Relaxed structures: Co2AlSi

Films of Co2AlSi with (110) faces were cut to different thicknesses. Each has the bulk's composition, and bare surfaces. Indices refer to the conventional cell of the ordered crystal (P4/mmm). The in-plane lattice was held at the bulk's, and all atoms relaxed.

Co2AlSi (P4/mmm), relaxed in PBEsol:
{"group": "P4/mmm", "cell": {"a": 2.681, "c": 6.044}, "sites": [["Al", "1c", 0.5, 0.5, 0], ["Co", "2g", 0, 0, 0.2751], ["Si", "1d", 0.5, 0.5, 0.5]]}

Co2AlSi (P4/mmm), relaxed in r2SCAN:
{"group": "P4/mmm", "cell": {"a": 2.676, "c": 6.061}, "sites": [["Al", "1c", 0.5, 0.5, 0], ["Co", "2g", 0, 0, 0.2752], ["Si", "1d", 0.5, 0.5, 0.5]]}

The (110) surface of Co2AlSi (P4/mmm), 3.8 Å film, spin-polarized, relaxed in PBEsol:
8
Lattice="6.0437 0 0 0 3.791 0 0 0 14.8955" pbc="T T F"
Al 0 0 6.497
Si 3.022 0 6.45
Co 1.68 1.895 6.51
Co 4.364 1.895 6.51
Co 1.68 0 8.386
Co 4.364 0 8.386
Al 0 1.895 8.399
Si 3.022 1.895 8.445

The (110) surface of Co2AlSi (P4/mmm), 3.8 Å film, spin-polarized, relaxed in r2SCAN (doubtful):
8
Lattice="6.0611 0 0 0 3.7837 0 0 0 14.8955" pbc="T T F"
Al 0 0 6.505
Si 3.031 0 6.504
Co 1.656 1.892 6.466
Co 4.405 1.892 6.466
Co 1.656 0 8.43
Co 4.405 0 8.43
Al 0 1.892 8.391
Si 3.031 1.892 8.392

The (110) surface of Co2AlSi (P4/mmm), 7.6 Å film, relaxed in PBEsol:
16
Lattice="6.0437 0 0 0 3.791 0 0 0 18.6866" pbc="T T F"
Si 3.022 0 6.316
Al 0 0 6.416
Co 1.713 1.895 6.564
Co 4.331 1.895 6.564
Al 0 1.895 8.348
Co 1.642 0 8.415
Co 4.402 0 8.415
Si 3.022 1.895 8.398
Al 0 0 10.338
Si 3.022 0 10.288
Co 1.642 1.895 10.272
Co 4.402 1.895 10.272
Co 1.713 0 12.122
Co 4.331 0 12.122
Al 0 1.895 12.27
Si 3.022 1.895 12.37

The (110) surface of Co2AlSi (P4/mmm), 7.6 Å film, relaxed in r2SCAN:
16
Lattice="6.0611 0 0 0 3.7837 0 0 0 18.6866" pbc="T T F"
Si 3.031 0 6.298
Al 0 0 6.429
Co 1.727 1.892 6.567
Co 4.334 1.892 6.567
Al 0 1.892 8.347
Co 1.646 0 8.415
Co 4.415 0 8.415
Si 3.031 1.892 8.401
Al 0 0 10.339
Si 3.031 0 10.285
Co 1.646 1.892 10.272
Co 4.415 1.892 10.272
Co 1.727 0 12.119
Co 4.334 0 12.119
Al 0 1.892 12.258
Si 3.031 1.892 12.389

The (110) surface of Co2AlSi (P4/mmm), 11.4 Å film, relaxed in PBEsol:
24
Lattice="6.0437 0 0 0 3.791 0 0 0 22.4777" pbc="T T F"
Si 3.022 0 6.301
Al 0 0 6.406
Co 1.717 1.895 6.568
Co 4.327 1.895 6.568
Al 0 1.895 8.329
Co 1.646 0 8.43
Co 4.398 0 8.43
Si 3.022 1.895 8.393
Al 0 0 10.278
Si 3.022 0 10.288
Co 1.651 1.895 10.303
Co 4.393 1.895 10.303
Co 1.651 0 12.175
Co 4.393 0 12.175
Al 0 1.895 12.199
Si 3.022 1.895 12.19
Co 1.646 1.895 14.048
Co 4.398 1.895 14.048
Al 0 0 14.149
Si 3.022 0 14.085
Co 1.717 0 15.91
Co 4.327 0 15.91
Al 0 1.895 16.072
Si 3.022 1.895 16.177

The (110) surface of Co2AlSi (P4/mmm), 11.4 Å film, relaxed in r2SCAN:
24
Lattice="6.0611 0 0 0 3.7837 0 0 0 22.4777" pbc="T T F"
Si 3.031 0 6.292
Al 0 0 6.424
Co 1.728 1.892 6.572
Co 4.333 1.892 6.572
Al 0 1.892 8.332
Co 1.65 0 8.433
Co 4.411 0 8.433
Si 3.031 1.892 8.396
Al 0 0 10.279
Si 3.031 0 10.288
Co 1.656 1.892 10.305
Co 4.405 1.892 10.305
Co 1.656 0 12.173
Co 4.405 0 12.173
Al 0 1.892 12.199
Si 3.031 1.892 12.19
Co 1.65 1.892 14.045
Co 4.411 1.892 14.045
Al 0 0 14.145
Si 3.031 0 14.082
Co 1.728 0 15.906
Co 4.333 0 15.906
Al 0 1.892 16.054
Si 3.031 1.892 16.186

The (110) surface of Co2AlSi (P4/mmm), 15.2 Å film, relaxed in PBEsol:
32
Lattice="6.0437 0 0 0 3.791 0 0 0 26.2688" pbc="T T F"
Si 3.022 0 6.303
Al 0 0 6.405
Co 1.716 1.895 6.569
Co 4.328 1.895 6.569
Al 0 1.895 8.328
Co 1.645 0 8.434
Co 4.399 0 8.434
Si 3.022 1.895 8.391
Al 0 0 10.274
Si 3.022 0 10.283
Co 1.654 1.895 10.311
Co 4.389 1.895 10.311
Co 1.659 0 12.191
Co 4.385 0 12.191
Al 0 1.895 12.183
Si 3.022 1.895 12.183
Al 0 0 14.085
Si 3.022 0 14.086
Co 1.659 1.895 14.077
Co 4.385 1.895 14.077
Co 1.654 0 15.958
Co 4.389 0 15.958
Al 0 1.895 15.995
Si 3.022 1.895 15.986
Co 1.645 1.895 17.835
Co 4.399 1.895 17.835
Al 0 0 17.941
Si 3.022 0 17.878
Co 1.716 0 19.7
Co 4.328 0 19.7
Al 0 1.895 19.863
Si 3.022 1.895 19.966

The (110) surface of Co2AlSi (P4/mmm), 15.2 Å film, relaxed in r2SCAN:
32
Lattice="6.0611 0 0 0 3.7837 0 0 0 26.2688" pbc="T T F"
Si 3.031 0 6.296
Al 0 0 6.427
Co 1.728 1.892 6.577
Co 4.333 1.892 6.577
Al 0 1.892 8.336
Co 1.65 0 8.44
Co 4.411 0 8.44
Si 3.031 1.892 8.398
Al 0 0 10.28
Si 3.031 0 10.286
Co 1.659 1.892 10.315
Co 4.402 1.892 10.315
Co 1.666 0 12.193
Co 4.395 0 12.193
Al 0 1.892 12.186
Si 3.031 1.892 12.184
Al 0 0 14.082
Si 3.031 0 14.085
Co 1.666 1.892 14.076
Co 4.395 1.892 14.076
Co 1.659 0 15.954
Co 4.402 0 15.954
Al 0 1.892 15.989
Si 3.031 1.892 15.982
Co 1.65 1.892 17.829
Co 4.411 1.892 17.829
Al 0 0 17.933
Si 3.031 0 17.871
Co 1.728 0 19.691
Co 4.333 0 19.691
Al 0 1.892 19.842
Si 3.031 1.892 19.973
